Relaxed structures: ZrTiPt2Si2

Films of ZrTiPt2Si2 with (11-20) faces were cut to different thicknesses. Each has the bulk's composition, and bare surfaces. Indices refer to the conventional cell of the ordered crystal (R3m). On the cubic axes of the simpler crystal in which Ti and Zr aren't told apart, (11-20) is of the type {110}. The in-plane lattice was held at the bulk's, and all atoms relaxed.

The (11-20) surface of ZrTiPt2Si2 (R3m), 4.2 Å film, relaxed in r2SCAN:
12
Lattice="7.3645 0.0013 0 -2.4281 6.9082 0 0 0 15.1032" pbc="T T F"
Zr 1.309 6.9 6.277
Ti 5.95 3.554 6.524
Pt 3.636 2.667 6.63
Si 3.737 5.172 6.599
Pt -1.276 6.058 6.762
Si 1.472 1.559 6.894
Si 0.258 5.013 8.209
Pt -0.062 2.604 8.341
Si 4.951 1.718 8.505
Pt 2.422 6.121 8.473
Ti 7.165 0.1 8.579
Zr 2.523 3.446 8.826

The (11-20) surface of ZrTiPt2Si2 (R3m), 4.2 Å film, relaxed in PBEsol:
12
Lattice="7.3237 0 0 -2.4159 6.8734 0 0 0 15.1032" pbc="T T F"
Zr 1.304 6.863 6.296
Ti 5.923 3.532 6.536
Pt 3.609 2.657 6.619
Si 3.714 5.149 6.602
Pt -1.271 6.027 6.747
Si 1.463 1.548 6.896
Si 0.255 4.984 8.207
Pt -0.063 2.591 8.356
Si 4.922 1.712 8.501
Pt 2.401 6.094 8.484
Ti 7.131 0.095 8.567
Zr 2.512 3.426 8.807

The (11-20) surface of ZrTiPt2Si2 (R3m), 6.3 Å film, relaxed in r2SCAN:
18
Lattice="7.3645 0.0013 0 -2.4281 6.9082 0 0 0 17.2063" pbc="T T F"
Zr 1.346 6.826 6.333
Si 3.796 5.152 6.531
Pt 3.728 2.589 6.624
Ti 6.075 3.507 6.56
Si 1.395 1.584 6.673
Pt -1.229 6.036 6.689
Ti 7.23 0.105 8.603
Si 4.881 1.74 8.603
Pt -0.149 2.638 8.603
Zr 2.337 3.544 8.603
Si -0.023 5.237 8.603
Pt 2.419 6.17 8.603
Si 1.395 1.584 10.533
Pt -1.229 6.036 10.517
Pt 3.728 2.589 10.582
Ti 6.075 3.507 10.647
Si 3.796 5.152 10.676
Zr 1.346 6.826 10.874

The (11-20) surface of ZrTiPt2Si2 (R3m), 6.3 Å film, relaxed in PBEsol:
18
Lattice="7.3237 0 0 -2.4159 6.8734 0 0 0 17.2063" pbc="T T F"
Zr 1.33 6.795 6.348
Si 3.776 5.12 6.546
Pt 3.701 2.577 6.623
Ti 6.039 3.49 6.569
Si 1.391 1.575 6.698
Pt -1.226 6.007 6.689
Ti 7.195 0.098 8.603
Si 4.851 1.736 8.603
Pt -0.14 2.621 8.603
Zr 2.332 3.526 8.603
Si -0.022 5.204 8.603
Pt 2.406 6.137 8.603
Si 1.391 1.575 10.508
Pt -1.226 6.007 10.517
Pt 3.701 2.577 10.584
Ti 6.039 3.49 10.638
Si 3.776 5.12 10.66
Zr 1.33 6.795 10.858

The (11-20) surface of ZrTiPt2Si2 (R3m), 8.4 Å film, relaxed in r2SCAN:
24
Lattice="7.3645 0.0013 0 -2.4281 6.9082 0 0 0 19.3095" pbc="T T F"
Zr 1.346 6.82 6.34
Ti 6.098 3.493 6.548
Pt 3.738 2.578 6.591
Si 3.825 5.13 6.557
Si 1.395 1.578 6.684
Pt -1.222 6.03 6.689
Ti 7.277 0.067 8.632
Si 4.908 1.753 8.558
Pt -0.11 2.617 8.6
Zr 2.392 3.51 8.604
Si -0.033 5.2 8.589
Pt 2.472 6.135 8.584
Zr 3.606 0.055 10.706
Si 1.181 1.746 10.72
Pt 3.686 2.681 10.725
Ti 6.062 3.521 10.677
Pt -1.324 6.071 10.71
Si 3.694 5.207 10.751
Pt -0.008 2.576 12.62
Si 0.181 5.032 12.626
Pt 2.524 6.032 12.718
Ti 7.313 0.039 12.761
Si 5.039 1.676 12.753
Zr 2.56 3.366 12.969

The (11-20) surface of ZrTiPt2Si2 (R3m), 8.4 Å film, relaxed in PBEsol:
24
Lattice="7.3237 0 0 -2.4159 6.8734 0 0 0 19.3095" pbc="T T F"
Zr 1.328 6.79 6.356
Pt 3.708 2.566 6.6
Ti 6.061 3.475 6.564
Si 3.809 5.095 6.587
Si 1.394 1.568 6.718
Pt -1.217 6 6.696
Ti 7.241 0.064 8.638
Si 4.877 1.748 8.569
Pt -0.105 2.602 8.603
Zr 2.38 3.492 8.614
Si -0.031 5.173 8.601
Pt 2.456 6.104 8.584
Zr 3.588 0.055 10.696
Si 1.177 1.737 10.709
Pt 3.664 2.667 10.726
Ti 6.033 3.501 10.672
Si 3.669 5.185 10.74
Pt -1.313 6.039 10.707
Pt -0.009 2.563 12.613
Si 0.186 5.005 12.592
Ti 7.269 0.038 12.746
Si 5.017 1.658 12.722
Pt 2.5 6.002 12.709
Zr 2.536 3.353 12.953
